Relaxed structures: W3MoS6Se2

One point defect at a time was put into W3MoS6Se2: S vacancy (site 5 of 6); S-on-Se antisite (next to 3 W). The perfect cell has 36 atoms. Its lattice was held, and the atoms relaxed.

A neutral S vacancy (site 5 of 6) in W3MoS6Se2 (Cm), 36-atom cell, relaxed in PBE+D3(BJ) (VASP):
35
Lattice="-6.1864 -4.7804 0.0443 6.1864 -4.7804 -0.0443 -1.5349 0 10.9256" pbc="T T T"
Se 4.26 -4.819 1.456
Se -1.927 -3.149 1.501
Se -1.969 -6.374 1.574
S 1.257 -6.374 2.043
S 1.297 -3.203 2.028
S -4.89 -4.764 2.072
W -0.392 -7.975 2.74
W -0.392 -4.773 2.74
W -0.359 -1.593 2.718
S -2.193 -7.979 4.34
S -2.193 -4.768 4.34
S -2.175 -1.593 4.316
S 0.906 -7.971 4.773
S 0.906 -4.776 4.773
S 0.911 -1.593 4.769
W -0.771 -6.374 5.452
W -0.77 -3.178 5.462
W -0.77 -0.008 5.462
Se -2.719 -6.374 7.069
Se 3.46 -4.817 7.073
Se -2.726 -3.15 7.117
S 0.489 -6.374 7.498
S -5.678 -4.806 7.548
S 0.508 -3.161 7.504
Mo -1.14 -7.99 8.217
Mo -1.14 -4.758 8.217
Mo -1.119 -1.593 8.288
S -2.912 -8.029 9.808
S -2.912 -4.719 9.808
S 0.174 -7.967 10.244
S 0.174 -4.781 10.244
S 0.243 -1.593 10.235
W -1.523 -6.374 10.911
W -7.634 -4.831 10.93
W -1.448 -3.136 10.886

A neutral S-on-Se antisite (next to 3 W) in W3MoS6Se2 (Cm), 36-atom cell, relaxed in PBE+D3(BJ) (VASP):
36
Lattice="-6.1864 -4.7804 0.0443 6.1864 -4.7804 -0.0443 -1.5349 0 10.9256" pbc="T T T"
W -6.161 -4.78 0.052
Se -1.956 -6.39 1.579
S 4.402 -4.78 1.561
Se -1.956 -3.17 1.579
S 1.282 -6.367 2.041
S 1.282 -3.193 2.041
S -4.871 -4.78 2.091
W -0.365 -7.982 2.739
W -0.383 -4.78 2.746
W -0.365 -1.579 2.739
S -2.171 -7.975 4.328
S -2.179 -4.78 4.34
S -2.171 -1.586 4.328
S 0.929 -7.966 4.772
S 0.921 -4.78 4.77
S 0.929 -1.595 4.772
W -0.755 -6.376 5.453
W -6.936 -4.78 5.499
W -0.755 -3.185 5.453
Se -2.725 -6.375 7.046
Se 3.461 -4.78 6.999
Se -2.725 -3.186 7.046
S 0.501 -6.376 7.498
S -5.683 -4.78 7.546
S 0.501 -3.185 7.498
Mo -1.148 -7.97 8.206
Mo -1.145 -4.78 8.205
Mo -1.148 -1.591 8.206
S -2.936 -7.976 9.812
S -2.936 -4.78 9.803
S -2.936 -1.585 9.812
S 0.16 -7.968 10.228
S 0.163 -4.78 10.233
S 0.16 -1.593 10.228
W -1.514 -6.374 10.913
W -1.514 -3.186 10.913
